Trigonal BeCd2Zn5S8 from first principles

BeCd2Zn5S8 was derived from BeCd2Zn5Te8 (R3m; itself made from ZnTe by substitution) by replacing Te by S.

How was it computed?
The DFT code relaxed the cell in HSE06, with the DFT code's soft PAW datasets, plane waves to 420 eV, Gaussian smearing of 0.02 eV. A copy was also relaxed with r2SCAN.

Computing times, on virtual CPUs of a shared AMD EPYC server
Method | k-points | One run
HSE06 | 8×8×8 | 1.7 min on 16 CPUs
r2SCAN | 8×8×8 | 2.6 min on 2 CPUs
r2SCAN0+SOC | 5×5×5 | 8.4 min on 16 CPUs
One run is the wall time to compute the 16-atom cell from scratch, at fixed geometry with those k-points, plus any analysis of its bands, orbitals and charges, which differs between methods.

The formation energy's elemental references include the S8 molecule. For the thermal conductivity, force constants were fitted to randomly displaced supercells, with k-meshes of their own, for the phonons' Boltzmann equation with three-phonon, four-phonon and isotope scattering. The crystal is perfect, ordered and at its 0 K volume, and conduction and scattering by electrons are left out. With r2SCAN or PBEsol, half of about 90 measured crystals came within a fifth and nine in ten within a factor of 2, not counting the softest and most anharmonic, for which no value is given. A random alloy can conduct several times less than an ordered one, and tens of times less if its masses differ widely.

Where are the atoms?
The crystal is trigonal (R3m). Its primitive cell in POSCAR format:
BeCd2Zn5S8
1.0
-3.8567 0 0
1.9284 -3.34 0
1.9284 1.1133 25.5169
Be Zn Cd S
1 5 2 8
Direct
0.1253 0.5626 0.6879
0.1266 0.0633 0.19
0.8748 0.4374 0.3122
0.3842 0.1921 0.5763
0.8689 0.9345 0.8034
0.6173 0.3086 0.9259
0.3705 0.6852 0.0557
0.628 0.814 0.442
0.0658 0.0329 0.0986
0.8137 0.4069 0.2206
0.5621 0.7811 0.3432
0.3233 0.1616 0.485
0.0711 0.5355 0.6066
0.8076 0.9038 0.7115
0.5562 0.2781 0.8343
0.3046 0.6523 0.9569

What is known of its stability?
At 0 K, PBEsol in a DFT program finds no imaginary vibration at the zone centre.

What does the calculation predict?
Property | HSE06 | r2SCAN
Band gap (eV) | 2.71 | 2.12
Formation energy (eV/atom) | −0.899 | −0.932
Volume per atom (Å³) | 20.54 | 20.27
Mean lattice thermal conductivity at 300 K (W/(m K)) | n/a | 6.76

In HSE06 the gap is direct. r2SCAN0 typically makes a semiconductor's gap 0.7 eV too wide. The hybrid r2SCAN0+SOC in a DFT program disagrees on the band gap, giving 3.66 eV.